Relaxed structures: TaWMo3N5

One point defect at a time was put into TaWMo3N5: N vacancy (site 3 of 5); Ta vacancy; Ta-on-W antisite. The perfect cell has 40 atoms. Its lattice was held, and the atoms relaxed.

TaWMo3N5 (P3m1), relaxed in r2SCAN:
{"group": "P3m1", "cell": {"a": 2.88, "c": 14.28}, "sites": [["Mo", "1a", 0, 0, 0.2008], ["Mo", "1a", 0, 0, 0.3983], ["Mo", "1a", 0, 0, 0.8007], ["N", "1c", "2/3", "1/3", 0.0957], ["N", "1c", "2/3", "1/3", 0.3014], ["N", "1c", "2/3", "1/3", 0.4998], ["N", "1c", "2/3", "1/3", 0.7001], ["N", "1c", "2/3", "1/3", 0.9033], ["Ta", "1a", 0, 0, 0.5996], ["W", "1a", 0, 0, 0.0003]]}

TaWMo3N5 (P3m1), relaxed in r2SCAN+rVV10:
{"group": "P3m1", "cell": {"a": 2.874, "c": 14.26}, "sites": [["Mo", "1a", 0, 0, 0.1993], ["Mo", "1a", 0, 0, 0.6016], ["Mo", "1a", 0, 0, 0.7993], ["N", "1c", "2/3", "1/3", 0.0969], ["N", "1c", "2/3", "1/3", 0.2998], ["N", "1c", "2/3", "1/3", 0.5003], ["N", "1c", "2/3", "1/3", 0.6987], ["N", "1c", "2/3", "1/3", 0.9042], ["Ta", "1a", 0, 0, 0.4003], ["W", "1a", 0, 0, 0.9997]]}

A neutral N vacancy (site 3 of 5) in TaWMo3N5 (P3m1), 40-atom cell, relaxed in r2SCAN:
{"group": "P3m1", "cell": {"a": 5.76, "c": 14.28}, "sites": [["Mo", "1c", "2/3", "1/3", 0.2004], ["Mo", "1c", "2/3", "1/3", 0.3985], ["Mo", "1c", "2/3", "1/3", 0.8018], ["Mo", "3d", 0.1655, 0.3309, 0.7998], ["Mo", "3d", 0.1669, 0.3339, 0.3989], ["Mo", "3d", 0.167, 0.334, 0.2013], ["N", "1a", 0, 0, 0.1025], ["N", "1a", 0, 0, 0.3096], ["N", "1a", 0, 0, 0.7012], ["N", "1a", 0, 0, 0.9056], ["N", "3d", 0.0003, 0.5001, 0.0955], ["N", "3d", 0.0005, 0.5002, 0.7014], ["N", "3d", 0.0006, 0.5003, 0.498], ["N", "3d", 0.0013, 0.5006, 0.9022], ["N", "3d", 0.5025, 0.0051, 0.2974], ["Ta", "1c", "2/3", "1/3", 0.5995], ["Ta", "3d", 0.1663, 0.3326, 0.5986], ["W", "1c", "2/3", "1/3", 0.0007], ["W", "3d", 0.1663, 0.3325, 0.0005]]}

A neutral N vacancy (site 3 of 5) in TaWMo3N5 (P3m1), 40-atom cell, relaxed in PBEsol:
{"group": "P3m1", "cell": {"a": 5.731, "c": 14.198}, "sites": [["Mo", "1c", "2/3", "1/3", 0.2005], ["Mo", "1c", "2/3", "1/3", 0.398], ["Mo", "1c", "2/3", "1/3", 0.8019], ["Mo", "3d", 0.1662, 0.3324, 0.8001], ["Mo", "3d", 0.1668, 0.3336, 0.2013], ["Mo", "3d", 0.1671, 0.3341, 0.3985], ["N", "1a", 0, 0, 0.102], ["N", "1a", 0, 0, 0.3085], ["N", "1a", 0, 0, 0.7009], ["N", "1a", 0, 0, 0.9041], ["N", "3d", 0.0005, 0.5002, 0.097], ["N", "3d", 0.0005, 0.5002, 0.7013], ["N", "3d", 0.0008, 0.5004, 0.4974], ["N", "3d", 0.001, 0.5005, 0.9015], ["N", "3d", 0.502, 0.0041, 0.2983], ["Ta", "1c", "2/3", "1/3", 0.5993], ["Ta", "3d", 0.1664, 0.3328, 0.5989], ["W", "1c", "2/3", "1/3", 0.001], ["W", "3d", 0.1663, 0.3327, 0.0005]]}

A neutral Ta vacancy in TaWMo3N5 (P3m1), 40-atom cell, relaxed in r2SCAN:
{"group": "P3m1", "cell": {"a": 5.76, "c": 14.28}, "sites": [["Mo", "1a", 0, 0, 0.2053], ["Mo", "1a", 0, 0, 0.4072], ["Mo", "1a", 0, 0, 0.7934], ["Mo", "3d", 0.5033, 0.0066, 0.3995], ["Mo", "3d", 0.5048, 0.0095, 0.7997], ["Mo", "3d", 0.505, 0.0101, 0.2006], ["N", "1b", "1/3", "2/3", 0.096], ["N", "1b", "1/3", "2/3", 0.3018], ["N", "1b", "1/3", "2/3", 0.5024], ["N", "1b", "1/3", "2/3", 0.6973], ["N", "1b", "1/3", "2/3", 0.9021], ["N", "3d", 0.3292, 0.1646, 0.3026], ["N", "3d", 0.3313, 0.1657, 0.902], ["N", "3d", 0.3341, 0.1671, 0.0949], ["N", "3d", 0.3375, 0.1688, 0.7049], ["N", "3d", 0.3392, 0.1696, 0.4953], ["Ta", "3d", 0.5024, 0.0048, 0.5999], ["W", "1a", 0, 0, 0.9996], ["W", "3d", 0.5018, 0.0037, 0.9992]]}

A neutral Ta-on-W antisite in TaWMo3N5 (P3m1), 40-atom cell, relaxed in r2SCAN:
{"group": "P3m1", "cell": {"a": 5.76, "c": 14.28}, "sites": [["Mo", "1a", 0, 0, 0.2018], ["Mo", "1a", 0, 0, 0.3981], ["Mo", "1a", 0, 0, 0.8003], ["Mo", "3d", 0.0035, 0.5017, 0.3987], ["Mo", "3d", 0.0123, 0.5062, 0.2008], ["Mo", "3d", 0.015, 0.5075, 0.8002], ["N", "1b", "1/3", "2/3", 0.0954], ["N", "1b", "1/3", "2/3", 0.3029], ["N", "1b", "1/3", "2/3", 0.4997], ["N", "1b", "1/3", "2/3", 0.697], ["N", "1b", "1/3", "2/3", 0.9065], ["N", "3d", 0.3328, 0.1664, 0.4996], ["N", "3d", 0.3347, 0.1674, 0.7004], ["N", "3d", 0.3354, 0.1677, 0.301], ["N", "3d", 0.3357, 0.1679, 0.0966], ["N", "3d", 0.3357, 0.1679, 0.9024], ["Ta", "1a", 0, 0, 0.0003], ["Ta", "1a", 0, 0, 0.6], ["Ta", "3d", 0.5002, 0.0004, 0.5992], ["W", "3d", 0.0002, 0.5001, 0.0005]]}

A neutral Ta-on-W antisite in TaWMo3N5 (P3m1), 40-atom cell, relaxed in r2SCAN+rVV10:
{"group": "P3m1", "cell": {"a": 5.748, "c": 14.26}, "sites": [["Mo", "1a", 0, 0, 0.2016], ["Mo", "1a", 0, 0, 0.398], ["Mo", "1a", 0, 0, 0.8003], ["Mo", "3d", 0.0029, 0.5015, 0.3988], ["Mo", "3d", 0.0122, 0.5061, 0.2008], ["Mo", "3d", 0.0141, 0.507, 0.8002], ["N", "1b", "1/3", "2/3", 0.0953], ["N", "1b", "1/3", "2/3", 0.3031], ["N", "1b", "1/3", "2/3", 0.4997], ["N", "1b", "1/3", "2/3", 0.6973], ["N", "1b", "1/3", "2/3", 0.9062], ["N", "3d", 0.3328, 0.1664, 0.4995], ["N", "3d", 0.3347, 0.1674, 0.7005], ["N", "3d", 0.3355, 0.1677, 0.3008], ["N", "3d", 0.3357, 0.1679, 0.0968], ["N", "3d", 0.3358, 0.1679, 0.9022], ["Ta", "1a", 0, 0, 0.0003], ["Ta", "1a", 0, 0, 0.6], ["Ta", "3d", 0.5002, 0.0003, 0.5992], ["W", "3d", 0.0003, 0.5002, 0.0005]]}
